Relaxed structures: PbF2

In PbF2, one Pb atom in 8 was replaced by Na, Si or Ag. All runs used one cell of 24 atoms, in which the atoms and the lattice relaxed.

Na substituting for Pb in PbF2 (Fm-3m), 1 in 8, spin-polarized, relaxed in PBE (GPAW):
{"group": "Fm-3m", "cell": {"a": 11.847}, "sites": [["F", "32f", 0.1246, 0.1246, 0.3754], ["F", "32f", 0.1284, 0.1284, 0.1284], ["Na", "4a", 0, 0, 0], ["Pb", "4b", 0, 0, 0.5], ["Pb", "24d", 0, 0.25, 0.25]]}

Si substituting for Pb in PbF2 (Fm-3m), 1 in 8, relaxed in PBE (GPAW):
24
Lattice="0 6.0195 6.0195 6.129 -0.0166 6.0361 6.2223 6.1294 -0.1099" pbc="T T T"
Pb 3.135 2.954 0.134
F 1.71 1.73 1.66
F 4.33 4.142 1.897
Pb 0.225 3.044 2.996
Pb 3.135 5.905 3.086
F 1.71 4.38 4.309
F 7.62 4.727 4.286
F 7.805 7.647 4.412
F 4.898 7.673 4.386
F 4.929 1.425 4.615
F 4.46 4.779 4.797
Si 11.751 6.376 5.683
Pb 6.244 6.221 5.838
Pb 9.171 9.287 5.983
F 10.652 7.017 6.889
F 4.46 7.262 7.28
F 7.62 7.773 7.333
F 7.587 4.556 7.503
F 7.815 10.565 7.514
F 4.387 4.18 7.879
Pb 9.171 12.096 8.791
Pb 6.461 9.098 8.981
F 8.022 7.819 10.259
F 10.652 11.189 11.061

Ag substituting for Pb in PbF2 (Fm-3m), 1 in 8, spin-polarized, relaxed in PBE (GPAW):
{"group": "Fm-3m", "cell": {"a": 11.865}, "sites": [["Ag", "4a", 0, 0, 0], ["F", "32f", 0.1249, 0.1249, 0.3751], ["F", "32f", 0.1262, 0.1262, 0.1262], ["Pb", "4b", 0, 0, 0.5], ["Pb", "24d", 0, 0.25, 0.25]]}
